Relaxed structures: AlAs

In AlAs, one As atom in 27 was replaced by Si or Se. All runs used one cell of 54 atoms, in which the atoms and the lattice relaxed.

Si substituting for As in AlAs (Fm-3m), 1 in 27, relaxed in r2SCAN:
{"group": "Fm-3m", "cell": {"a": 15.774}, "sites": [["Al", "4b", 0, 0, 0.5], ["Al", "24e", 0, 0, 0.1668], ["Al", "32f", 0.1666, 0.1666, 0.1666], ["Al", "48i", 0, 0.1661, 0.3339], ["As", "24e", 0, 0, 0.3332], ["As", "32f", 0.1668, 0.1668, 0.3332], ["As", "48h", 0, 0.167, 0.167], ["Si", "4a", 0, 0, 0]]}

Si substituting for As in AlAs (Fm-3m), 1 in 27, relaxed in PBEsol:
{"group": "Fm-3m", "cell": {"a": 15.732}, "sites": [["Al", "4b", 0, 0, 0.5], ["Al", "24e", 0, 0, 0.1667], ["Al", "32f", 0.1664, 0.1664, 0.1664], ["Al", "48i", 0, 0.1663, 0.3337], ["As", "24e", 0, 0, 0.3333], ["As", "32f", 0.1669, 0.1669, 0.3331], ["As", "48h", 0, 0.1669, 0.1669], ["Si", "4a", 0, 0, 0]]}

Se substituting for As in AlAs (Fm-3m), 1 in 27, relaxed in r2SCAN:
{"group": "Fm-3m", "cell": {"a": 15.785}, "sites": [["Al", "4b", 0, 0, 0.5], ["Al", "24e", 0, 0, 0.1714], ["Al", "32f", 0.1671, 0.1671, 0.1671], ["Al", "48i", 0, 0.167, 0.333], ["As", "24e", 0, 0, 0.3346], ["As", "32f", 0.1662, 0.1662, 0.3338], ["As", "48h", 0, 0.1656, 0.1656], ["Se", "4a", 0, 0, 0]]}

Se substituting for As in AlAs (Fm-3m), 1 in 27, relaxed in PBEsol:
{"group": "Fm-3m", "cell": {"a": 15.748}, "sites": [["Al", "4b", 0, 0, 0.5], ["Al", "24e", 0, 0, 0.1707], ["Al", "32f", 0.1669, 0.1669, 0.1669], ["Al", "48i", 0, 0.1672, 0.3328], ["As", "24e", 0, 0, 0.3347], ["As", "32f", 0.1663, 0.1663, 0.3337], ["As", "48h", 0, 0.1657, 0.1657], ["Se", "4a", 0, 0, 0]]}
